Relaxed structures: NbMo

In NbMo, every Mo atom was replaced by Ta, W or Re. Each began in the structure of NbMo, and the atoms and the lattice relaxed within its symmetry.

NbTa (Cmmm), held on the lattice of NbMo, relaxed in PBE (Quantum ESPRESSO):
{"group": "Cmmm", "cell": {"a": 3.226, "b": 4.594, "c": 4.523}, "sites": [["Nb", "2a", 0, 0, 0], ["Ta", "2c", 0, 0.5, 0.5]]}
